Relaxed structures: MgSiN2

In MgSiN2, every Si atom was replaced by Ge or Sn. Each began in the structure of MgSiN2, and the atoms and the lattice relaxed within its symmetry.

MgGeN2 (P3m1), held on the lattice of MgSiN2, relaxed in PBE (VASP):
{"group": "P3m1", "cell": {"a": 3.108, "c": 5.299}, "sites": [["Ge", "1a", 0, 0, 0.5242], ["Mg", "1c", "2/3", "1/3", 0.9912], ["N", "1a", 0, 0, 0.8528], ["N", "1c", "2/3", "1/3", 0.3818]]}
